Computed properties of ErZrCo2 (P4/mmm)

ErZrCo2 was derived from YZrCo2 (P4/mmm) by replacing Y by Er.

How was it computed?
We optimised the atoms and lattice with plane-wave PBEsol in our DFT code, keeping the symmetry. For comparison we relaxed it with the hybrid HSE06 (our DFT code) and the machine-learned potential MACE-MPA-0.

Computing times, on virtual CPUs of a shared AMD EPYC server
Method | k-points | One run
PBEsol (our DFT code) | 11×11×6 | 90 s on 2 CPUs
MS0 (VASP) | 11×11×6 | not given
HSE06 (our DFT code) | 9×9×5 | 1.8 min on 16 CPUs
MACE-MPA-0 | n/a | under 1 s on 1 CPU
PBEsol+DMFT (w2dynamics) | 16×16×8 | not given
One run is the wall time to compute the 4-atom cell from scratch, at fixed geometry with those k-points, plus any analysis of its bands, orbitals and charges, which differs between methods. DMFT's k-points and times are for primitive cells, which can have fewer atoms, and one run covers its bands and all the iterations of its loop.

PBEsol: Without U the 4f levels lie too near the Fermi level. HSE06: An open 4f shell can settle in one of several states, which need not be the lowest. HSE06 tends to make a metal's bands too wide and its moments too large, so a GGA is often nearer to measurement. Bulk ErZrCo2 was computed with parallel spins. At its relaxed geometry under PBEsol, the lower of two antiparallel starts ends within 15 meV per magnetic atom, so the true order is left open.

What does the calculation predict?
Property | PBEsol | HSE06 | MACE-MPA-0
Formation energy (eV/atom) | −0.244 | n/a | −0.266
Spin moment per atom (μB) | 0.93 | 1.11 | n/a
Volume per atom (Å³) | 16.43 | 18.10 | 17.18
Bulk modulus (GPa) | n/a | n/a | 108

It has no band gap in PBEsol, and the states at the Fermi level are mainly Er f and Co d. It has none in HSE06 either. In VASP, PBEsol gives a formation energy of −0.184 eV/atom. r2SCAN in our DFT code has no result, as its relaxation didn't settle in 14 steps. Dynamical mean-field theory (PBEsol+DMFT in w2dynamics; U = 7.3 eV and J = 0.88 eV on Co d; no 4f states) describes the paramagnet at 600 K. Such results depend on U and J. The paramagnet is a Fermi liquid. It has a mass enhancement of 1.7 and no large unscreened d moment.

What is known of its stability?
At 0 K, MACE-MPA-0 finds no imaginary vibration in a supercell of 16 atoms.

Where are the atoms?
The crystal is tetragonal (P4/mmm). Its primitive cell in POSCAR format:
ErZrCo2
1.0
3.1791 0 0
0 3.1791 0
0 0 6.5025
Co Er Zr
2 1 1
Direct
0.5 0.5 0.2776
0.5 0.5 0.7224
0 0 0
0 0 0.5